Relaxed structures: PdNi4S8

Films of PdNi4S8 with (001) faces were cut to different thicknesses. Each has the bulk's composition, and bare surfaces. Indices refer to the conventional cell of the ordered crystal (F-43m). The in-plane lattice was held at the bulk's, and all atoms relaxed.

PdNi4S8 (F-43m), relaxed in PBEsol:
{"group": "F-43m", "cell": {"a": 9.447}, "sites": [["Ni", "16e", 0.1228, 0.1228, 0.3772], ["Pd", "4a", 0, 0, 0], ["S", "16e", 0.1133, 0.1133, 0.6133], ["S", "16e", 0.1398, 0.1398, 0.1398]]}

PdNi4S8 (F-43m), relaxed in r2SCAN+rVV10:
{"group": "F-43m", "cell": {"a": 9.493}, "sites": [["Ni", "16e", 0.1229, 0.1229, 0.3771], ["Pd", "4a", 0, 0, 0], ["S", "16e", 0.1141, 0.1141, 0.6141], ["S", "16e", 0.1394, 0.1394, 0.1394]]}

The (001) surface of PdNi4S8 (F-43m), 4.7 Å film, relaxed in r2SCAN:
13
Lattice="6.7457 0 0 0 6.7457 0 0 0 15.642" pbc="T T F"
S 0 1.329 6.436
S 0 5.417 6.436
S 3.373 1.368 6.782
S 3.373 5.377 6.782
Ni 1.664 0 6.999
Ni 5.081 0 6.999
Pd 3.373 3.373 7.821
Ni 0 1.664 8.643
Ni 0 5.081 8.643
S 1.368 3.373 8.86
S 5.377 3.373 8.86
S 1.329 0 9.206
S 5.417 0 9.206

The (001) surface of PdNi4S8 (F-43m), 4.7 Å film, relaxed in PBEsol:
13
Lattice="6.6802 0 0 0 6.6802 0 0 0 15.642" pbc="T T F"
S 0 1.313 6.424
S 0 5.367 6.424
S 3.34 1.35 6.794
S 3.34 5.33 6.794
Ni 1.638 0 7.033
Ni 5.043 0 7.033
Pd 3.34 3.34 7.821
Ni 0 1.638 8.609
Ni 0 5.043 8.609
S 1.35 3.34 8.848
S 5.33 3.34 8.848
S 1.313 0 9.218
S 5.367 0 9.218

The (001) surface of PdNi4S8 (F-43m), 4.7 Å film, relaxed in r2SCAN+rVV10:
13
Lattice="6.7124 0 0 0 6.7124 0 0 0 15.642" pbc="T T F"
S 0 1.347 6.444
S 0 5.365 6.444
S 3.356 1.365 6.768
S 3.356 5.348 6.768
Ni 1.651 0 6.99
Ni 5.061 0 6.99
Pd 3.356 3.356 7.821
Ni 0 1.651 8.652
Ni 0 5.061 8.652
S 1.365 3.356 8.874
S 5.348 3.356 8.874
S 1.347 0 9.198
S 5.365 0 9.198

The (001) surface of PdNi4S8 (F-43m), 9.4 Å film, relaxed in r2SCAN:
26
Lattice="6.7457 0 0 0 6.7457 0 0 0 20.3657" pbc="T T F"
S 3.373 1.362 6.556
S 3.373 5.384 6.556
S 0 1.442 6.764
S 0 5.304 6.764
Ni 1.682 0 6.894
Ni 5.064 0 6.894
Pd 3.373 3.373 7.696
Ni 0 1.632 9.028
Ni 0 5.113 9.028
S 1.519 0 9.093
S 5.227 0 9.093
S 1.476 3.373 9.057
S 5.27 3.373 9.057
S 0 1.897 11.308
S 3.373 1.854 11.273
Ni 1.74 3.373 11.338
Ni 5.005 3.373 11.338
S 0 4.849 11.308
S 3.373 4.892 11.273
Pd 0 0 12.67
Ni 3.373 1.691 13.472
Ni 3.373 5.055 13.472
S 1.931 3.373 13.601
S 4.815 3.373 13.601
S 2.011 0 13.809
S 4.735 0 13.809

The (001) surface of PdNi4S8 (F-43m), 9.4 Å film, relaxed in PBEsol:
26
Lattice="6.6802 0 0 0 6.6802 0 0 0 20.3657" pbc="T T F"
S 3.34 1.354 6.599
S 3.34 5.326 6.599
S 0 1.415 6.809
S 0 5.265 6.809
Ni 1.674 0 6.947
Ni 5.006 0 6.947
Pd 3.34 3.34 7.747
Ni 0 1.606 9.049
Ni 0 5.074 9.049
S 1.525 0 9.143
S 5.155 0 9.143
S 1.453 3.34 9.069
S 5.227 3.34 9.069
S 3.34 1.815 11.222
S 3.34 4.865 11.222
S 0 1.887 11.297
Ni 1.734 3.34 11.316
Ni 4.947 3.34 11.316
S 0 4.793 11.297
Pd 0 0 12.619
Ni 3.34 1.666 13.418
Ni 3.34 5.014 13.418
S 1.925 3.34 13.557
S 4.755 3.34 13.557
S 1.986 0 13.767
S 4.694 0 13.767

The (001) surface of PdNi4S8 (F-43m), 9.4 Å film, relaxed in r2SCAN+rVV10:
26
Lattice="6.7124 0 0 0 6.7124 0 0 0 20.3657" pbc="T T F"
S 3.356 1.36 6.55
S 3.356 5.353 6.55
S 0 1.446 6.774
S 0 5.266 6.774
Ni 1.674 0 6.9
Ni 5.039 0 6.9
Pd 3.356 3.356 7.706
Ni 0 1.622 9.034
Ni 0 5.09 9.034
S 1.53 0 9.102
S 5.183 0 9.102
S 1.472 3.356 9.062
S 5.241 3.356 9.062
S 3.356 1.826 11.263
S 0 1.884 11.304
Ni 1.734 3.356 11.332
Ni 4.978 3.356 11.332
S 0 4.828 11.304
S 3.356 4.886 11.263
Pd 0 0 12.659
Ni 3.356 1.682 13.466
Ni 3.356 5.03 13.466
S 1.91 3.356 13.592
S 4.802 3.356 13.592
S 1.996 0 13.815
S 4.716 0 13.815

The (001) surface of PdNi4S8 (F-43m), 14.2 Å film, relaxed in r2SCAN:
39
Lattice="6.7457 0 0 0 6.7457 0 0 0 25.0895" pbc="T T F"
S 3.373 1.36 6.546
S 3.373 5.386 6.546
S 0 1.448 6.717
S 0 5.298 6.717
Ni 1.678 0 6.859
Ni 5.067 0 6.859
Pd 3.373 3.373 7.64
Ni 0 1.652 8.993
Ni 0 5.093 8.993
S 1.502 0 9.053
S 5.243 0 9.053
S 1.514 3.373 9.067
S 5.232 3.373 9.067
S 0 1.907 11.239
S 0 4.839 11.239
Ni 1.736 3.373 11.365
Ni 5.01 3.373 11.365
S 3.373 1.834 11.479
S 3.373 4.912 11.479
Pd 0 0 12.545
S 1.834 3.373 13.611
S 4.912 3.373 13.611
Ni 3.373 1.736 13.724
Ni 3.373 5.01 13.724
S 1.907 0 13.851
S 4.839 0 13.851
S 0 1.502 16.036
S 3.373 1.514 16.023
S 0 5.243 16.036
S 3.373 5.232 16.023
Ni 1.652 0 16.097
Ni 5.093 0 16.097
Pd 3.373 3.373 17.45
Ni 0 1.678 18.231
Ni 0 5.067 18.231
S 1.448 0 18.373
S 5.298 0 18.373
S 1.36 3.373 18.544
S 5.386 3.373 18.544

The (001) surface of PdNi4S8 (F-43m), 14.2 Å film, relaxed in PBEsol:
39
Lattice="6.6802 0 0 0 6.6802 0 0 0 25.0895" pbc="T T F"
S 3.34 1.356 6.605
S 3.34 5.325 6.605
S 0 1.422 6.779
S 0 5.258 6.779
Ni 1.67 0 6.93
Ni 5.011 0 6.93
Pd 3.34 3.34 7.727
Ni 0 1.629 9.03
Ni 0 5.051 9.03
S 1.502 0 9.114
S 5.178 0 9.114
S 1.49 3.34 9.108
S 5.19 3.34 9.108
S 0 1.892 11.252
S 0 4.788 11.252
Ni 1.718 3.34 11.376
Ni 4.962 3.34 11.376
S 3.34 1.813 11.483
S 3.34 4.867 11.483
Pd 0 0 12.545
S 1.813 3.34 13.607
S 4.867 3.34 13.607
Ni 3.34 1.718 13.714
Ni 3.34 4.962 13.714
S 1.892 0 13.837
S 4.788 0 13.837
S 0 1.502 15.976
S 3.34 1.49 15.981
S 0 5.178 15.976
S 3.34 5.19 15.981
Ni 1.629 0 16.059
Ni 5.051 0 16.059
Pd 3.34 3.34 17.362
Ni 0 1.67 18.159
Ni 0 5.011 18.159
S 1.422 0 18.31
S 5.258 0 18.31
S 1.356 3.34 18.485
S 5.325 3.34 18.485

The (001) surface of PdNi4S8 (F-43m), 14.2 Å film, relaxed in r2SCAN+rVV10:
39
Lattice="6.7124 0 0 0 6.7124 0 0 0 25.0895" pbc="T T F"
S 3.356 1.358 6.548
S 3.356 5.354 6.548
S 0 1.452 6.737
S 0 5.26 6.737
Ni 1.67 0 6.876
Ni 5.042 0 6.876
Pd 3.356 3.356 7.663
Ni 0 1.642 9.008
Ni 0 5.071 9.008
S 1.514 0 9.071
S 5.198 0 9.071
S 1.51 3.356 9.082
S 5.203 3.356 9.082
S 0 1.895 11.244
S 0 4.817 11.244
Ni 1.727 3.356 11.37
Ni 4.986 3.356 11.37
S 3.356 1.812 11.475
S 3.356 4.9 11.475
Pd 0 0 12.545
S 1.812 3.356 13.614
S 4.9 3.356 13.614
Ni 3.356 1.727 13.719
Ni 3.356 4.986 13.719
S 1.895 0 13.846
S 4.817 0 13.846
S 0 1.514 16.019
S 3.356 1.51 16.007
S 0 5.198 16.019
S 3.356 5.203 16.007
Ni 1.642 0 16.081
Ni 5.071 0 16.081
Pd 3.356 3.356 17.426
Ni 0 1.67 18.214
Ni 0 5.042 18.214
S 1.452 0 18.352
S 5.26 0 18.352
S 1.358 3.356 18.541
S 5.354 3.356 18.541
